Relaxed structures: In2GaP3

A uniaxial stress strained In2GaP3 along [010]. Positive strain is tensile. Indices refer to the conventional cell of the ordered crystal (Imm2). The atoms and the rest of the lattice relaxed, so that the only stress is the imposed one.

In2GaP3 (Imm2), -1.6% uniaxial strain along [010], relaxed in PBEsol (VASP):
{"group": "Imm2", "cell": {"a": 4.044, "b": 11.953, "c": 5.79}, "sites": [["Ga", "2a", 0, 0, 0.9999], ["In", "4d", 0, 0.3362, 0.0011], ["P", "2b", 0, 0.5, 0.7227], ["P", "4d", 0, 0.1588, 0.7626]]}

In2GaP3 (Imm2), -0.8% uniaxial strain along [010], relaxed in PBEsol (VASP):
{"group": "Imm2", "cell": {"a": 4.043, "b": 12.05, "c": 5.767}, "sites": [["Ga", "2a", 0, 0, 0.0006], ["In", "4d", 0, 0.3361, 0.9996], ["P", "2b", 0, 0.5, 0.2766], ["P", "4d", 0, 0.1588, 0.2367]]}

In2GaP3 (Imm2), +0.8% uniaxial strain along [010], relaxed in PBEsol (VASP):
{"group": "Imm2", "cell": {"a": 4.042, "b": 12.245, "c": 5.72}, "sites": [["Ga", "2a", 0, 0, 0.9983], ["In", "4d", 0, 0.3359, 0.999], ["P", "2b", 0, 0.5, 0.7246], ["P", "4d", 0, 0.1589, 0.7646]]}

In2GaP3 (Imm2), +1.6% uniaxial strain along [010], relaxed in PBEsol (VASP):
{"group": "Imm2", "cell": {"a": 4.042, "b": 12.342, "c": 5.696}, "sites": [["Ga", "2a", 0, 0, 0.9977], ["In", "4d", 0, 0.3358, 0.9983], ["P", "2b", 0, 0.5, 0.7252], ["P", "4d", 0, 0.1589, 0.7652]]}

In2GaP3 (Imm2), +1.6% uniaxial strain along [010], other dimensions held, relaxed in PBEsol (VASP):
{"group": "Imm2", "cell": {"a": 4.042, "b": 12.342, "c": 5.743}, "sites": [["Ga", "2a", 0, 0, 0.9976], ["In", "4d", 0, 0.3358, 0.9984], ["P", "2b", 0, 0.5, 0.7254], ["P", "4d", 0, 0.1589, 0.7651]]}
